Relaxed structures: LuNiZnIn

Films of LuNiZnIn with (110) faces were cut to different thicknesses. Each has the bulk's composition, and bare surfaces. The in-plane lattice was held at the bulk's, and all atoms relaxed.

The (110) surface of LuNiZnIn (F-43m), 4.6 Å film, relaxed in PBEsol (VASP):
8
Lattice="6.4607 0 0 0 4.5684 0 0 0 15.2843" pbc="T T F"
Zn 1.864 0 6.198
Lu 6.42 2.284 6.388
In 3.297 2.284 6.678
Ni 4.57 0 6.791
Ni 1.34 2.284 8.494
In 0.067 0 8.606
Lu 3.19 0 8.897
Zn 5.094 2.284 9.086

The (110) surface of LuNiZnIn (F-43m), 6.9 Å film, relaxed in PBEsol (VASP):
12
Lattice="6.4607 0 0 0 4.5684 0 0 0 17.5686" pbc="T T F"
Zn 1.895 0 6.047
Lu 0.047 2.284 6.463
In 3.299 2.284 6.517
Ni 4.662 0 6.756
Lu 3.043 0 8.784
In 6.438 0 8.784
Ni 1.347 2.284 8.784
Zn 4.9 2.284 8.784
Ni 4.662 0 10.813
Lu 0.047 2.284 11.106
In 3.299 2.284 11.052
Zn 1.895 0 11.521

The (110) surface of LuNiZnIn (F-43m), 9.1 Å film, relaxed in PBEsol (VASP):
16
Lattice="6.4607 0 0 0 4.5684 0 0 0 19.853" pbc="T T F"
Zn 1.989 0 5.898
In 3.377 2.284 6.375
Lu 0.148 2.284 6.514
Ni 4.741 0 6.732
Lu 3.025 0 8.678
Zn 4.815 2.284 8.737
In 6.383 0 8.824
Ni 1.364 2.284 8.89
Ni 4.594 0 10.963
In 3.153 2.284 11.029
Zn 1.585 0 11.116
Lu 6.256 2.284 11.175
Ni 1.511 2.284 13.121
Lu 3.378 0 13.339
In 0.147 0 13.478
Zn 5.219 2.284 13.955
